Relaxed structures: Na3LaCl6

One point defect at a time was put into Na3LaCl6: Na vacancy (site 1 of 2); Na interstitial. The perfect cell has 30 atoms. Its lattice was held, and the atoms relaxed.

Na3LaCl6 (R-3), relaxed in r2SCAN+D3(BJ)-ATM:
{"group": "R-3", "cell": {"a": 6.938, "c": 19.933}, "sites": [["Cl", "18f", 0.0151, 0.3651, 0.256], ["La", "3b", 0, 0, 0.5], ["Na", "3a", 0, 0, 0], ["Na", "6c", 0, 0, 0.3114]]}

A neutral Na vacancy (site 1 of 2) in Na3LaCl6 (R-3), 30-atom cell, spin-polarized, relaxed in r2SCAN:
{"group": "P-3", "cell": {"a": 7.005, "c": 19.981}, "sites": [["Cl", "6g", 0.0168, 0.3672, 0.7412], ["Cl", "6g", 0.0169, 0.3163, 0.4111], ["Cl", "6g", 0.034, 0.6725, 0.9213], ["La", "1b", 0, 0, 0.5], ["La", "2d", "1/3", "2/3", 0.8304], ["Na", "2c", 0, 0, 0.3116], ["Na", "2d", "1/3", "2/3", 0.0205], ["Na", "2d", "1/3", "2/3", 0.3349], ["Na", "2d", "1/3", "2/3", 0.6418]]}

A neutral Na vacancy (site 1 of 2) in Na3LaCl6 (R-3), 30-atom cell, spin-polarized, relaxed in PBEsol:
{"group": "P-3", "cell": {"a": 7.024, "c": 19.713}, "sites": [["Cl", "6g", 0.0184, 0.3135, 0.4111], ["Cl", "6g", 0.0195, 0.3714, 0.7409], ["Cl", "6g", 0.0379, 0.6709, 0.9213], ["La", "1b", 0, 0, 0.5], ["La", "2d", "1/3", "2/3", 0.8301], ["Na", "2c", 0, 0, 0.3096], ["Na", "2d", "1/3", "2/3", 0.0223], ["Na", "2d", "1/3", "2/3", 0.335], ["Na", "2d", "1/3", "2/3", 0.6395]]}

A neutral Na vacancy (site 1 of 2) in Na3LaCl6 (R-3), 30-atom cell, spin-polarized, relaxed in r2SCAN+D3(BJ)-ATM:
{"group": "P-3", "cell": {"a": 6.938, "c": 19.933}, "sites": [["Cl", "6g", 0.014, 0.6496, 0.2577], ["Cl", "6g", 0.0166, 0.698, 0.5889], ["Cl", "6g", 0.0326, 0.3546, 0.0783], ["La", "1b", 0, 0, 0.5], ["La", "2d", "1/3", "2/3", 0.1686], ["Na", "2c", 0, 0, 0.3121], ["Na", "2d", "1/3", "2/3", 0.3565], ["Na", "2d", "1/3", "2/3", 0.6654], ["Na", "2d", "1/3", "2/3", 0.9794]]}

A neutral Na interstitial in Na3LaCl6 (R-3), 30-atom cell, spin-polarized, relaxed in r2SCAN:
31
Lattice="-3.5026 -6.0667 0 3.5026 -6.0667 0 0 0 19.9813" pbc="T T T"
Na -0.035 -4.078 0.141
Cl -1.264 -5.941 1.783
Cl 2.192 -4.208 1.783
Cl -1.04 -2.083 1.781
La -0.038 -8.121 3.062
Na -0.038 -4.076 3.451
Cl 1.207 -9.887 5.032
Cl -2.19 -8.315 5.032
Cl 0.871 -6.16 5.031
Na 3.465 -6.099 6.133
Na -0.036 -4.075 6.899
Na -0.035 -8.121 6.985
Cl -1.4 -6.072 8.127
Cl 2.376 -4.26 8.129
Cl -1.082 -1.895 8.129
La 3.47 -6.098 10.003
Cl 1.038 -10.287 11.825
Cl 1.315 -6.114 11.83
Cl 1.066 -1.893 11.824
Na -0.028 -4.074 13.03
Na -0.028 -8.121 13.152
Na 3.475 -6.098 13.824
Cl -1.215 -9.948 14.956
Cl 2.148 -8.234 14.955
Cl -1.018 -6.18 14.955
La -0.029 -4.077 16.635
Na -0.03 -8.122 16.939
Cl 1.068 -6.02 18.403
Cl -2.263 -4.062 18.4
Cl 1.101 -2.154 18.404
Na 3.469 -6.1 19.897

A neutral Na interstitial in Na3LaCl6 (R-3), 30-atom cell, spin-polarized, relaxed in PBEsol:
31
Lattice="-3.5122 -6.0833 0 3.5122 -6.0833 0 0 0 19.7133" pbc="T T T"
Na -0.032 -4.087 0.166
Cl -1.237 -5.986 1.769
Cl 2.216 -4.181 1.767
Cl -1.073 -2.093 1.769
La -0.031 -8.143 3.053
Na -0.031 -4.087 3.424
Cl 1.216 -9.885 4.978
Cl -2.163 -8.352 4.978
Cl 0.854 -6.192 4.978
Na 3.481 -6.115 5.998
Na -0.032 -4.088 6.842
Na -0.032 -8.143 6.929
Cl -1.425 -6.086 8.027
Cl 2.396 -4.295 8.026
Cl -1.066 -1.882 8.026
La 3.479 -6.116 9.855
Cl 1.004 -10.339 11.666
Cl 1.349 -6.147 11.665
Cl 1.057 -1.862 11.667
Na -0.034 -4.089 12.751
Na -0.034 -8.143 12.936
Na 3.478 -6.116 13.675
Cl 2.151 -8.323 14.737
Cl -0.972 -6.16 14.736
Cl 2.229 -3.864 14.737
La -0.035 -4.088 16.411
Na -0.035 -8.144 16.737
Cl 1.075 -5.999 18.13
Cl -2.244 -4.092 18.132
Cl 1.067 -2.172 18.13
Na 3.479 -6.115 19.67

A neutral Na interstitial in Na3LaCl6 (R-3), 30-atom cell, spin-polarized, relaxed in r2SCAN+D3(BJ)-ATM:
31
Lattice="-3.4689 -6.0084 0 3.4689 -6.0084 0 0 0 19.9327" pbc="T T T"
Na -0.034 -4.037 0.138
Cl -1.271 -5.872 1.775
Cl 2.175 -4.19 1.772
Cl -1.005 -2.047 1.774
La -0.034 -8.042 3.04
Na -0.034 -4.037 3.436
Cl 1.194 -9.807 5.013
Cl -2.176 -8.224 5.014
Cl 0.881 -6.097 5.014
Na 3.435 -6.04 6.134
Na -0.033 -8.043 6.948
Na -0.034 -4.037 6.856
Cl -1.368 -6.013 8.113
Cl 2.345 -4.205 8.113
Cl -1.078 -1.894 8.114
La 3.436 -6.04 9.978
Cl 1.037 -10.174 11.79
Cl 1.281 -6.054 11.792
Cl 1.059 -1.895 11.789
Na -0.031 -4.038 13.031
Na -0.032 -8.044 13.129
Na 3.439 -6.041 13.768
Cl -1.194 -9.865 14.925
Cl 2.127 -8.14 14.927
Cl -1.026 -6.125 14.926
La -0.031 -4.037 16.611
Na -0.031 -8.042 16.888
Cl 1.06 -5.981 18.371
Cl -2.261 -4.012 18.37
Cl 1.105 -2.12 18.372
Na 3.437 -6.039 19.85
